Crystal record: Y2S2Te (I41md)

This crystal was derived from Ga2S2Te (I41md) by replacing Ga by Y.

The geometry is from PBE (VASP, 520 eV cutoff) under symmetry constraints. Single-point runs followed with the hybrid HSE06@PBE (GPAW). Values from the machine-learned potential SevenNet-l3i5 and revTPSS (VASP) follow a separate relaxation.

Computing times, on virtual CPUs of a shared server
Method | k-points | One run
PBE (VASP) | 5×5×5 | not given
revTPSS (VASP) | 5×5×5 | not given
HSE06@PBE (GPAW) | 3×3×3 | 3.7 min on 4 CPUs
SevenNet-l3i5 | n/a | under 1 s on 1 CPU
One run is the wall time to compute the 10-atom cell from scratch, at fixed geometry with those k-points, plus any analysis of its bands, orbitals and charges, which differs between methods.

A machine-learned potential finds that this structure, once disturbed, distorts and gains at least 248 meV per atom. Spin-orbit coupling is left out of the properties listed below, though the crystal holds Te. The formation energy's elemental references include the S8 molecule.

Tetragonal, I41md (No. 109), with a = 7.852 Å, c = 12.759 Å
S 8b (0, 0.269, 0.1230)
Y 8b (0.269, 0, 0.6678)
Te 4a (0, 0, 0.5100)

Y has 3 S at 2.63 and 1 Te at 2.92 Å.

At 0 K, PBE finds it unstable, with imaginary vibration at the zone centre (down to 41i cm⁻¹).

Property | Method and value
Band gap (eV) | PBE gives 1.86, HSE06@PBE gives 2.77, revTPSS gives 1.74
Formation energy (eV/atom) | PBE gives −1.520, SevenNet-l3i5 gives −1.508, revTPSS gives −1.545
Volume per atom (Å³) | PBE gives 39.33, SevenNet-l3i5 gives 36.82, revTPSS gives 37.37
Harmonic-mean hole mass (m_e) | PBE gives 1.67
Long-wavelength refractive index | PBE gives 2.17
Highest TO phonon at Γ (cm⁻¹) | PBE gives 314, SevenNet-l3i5 gives 311

In PBE the gap is nearly direct; the valence edge is mainly Te p; the conduction edge is mainly Y d.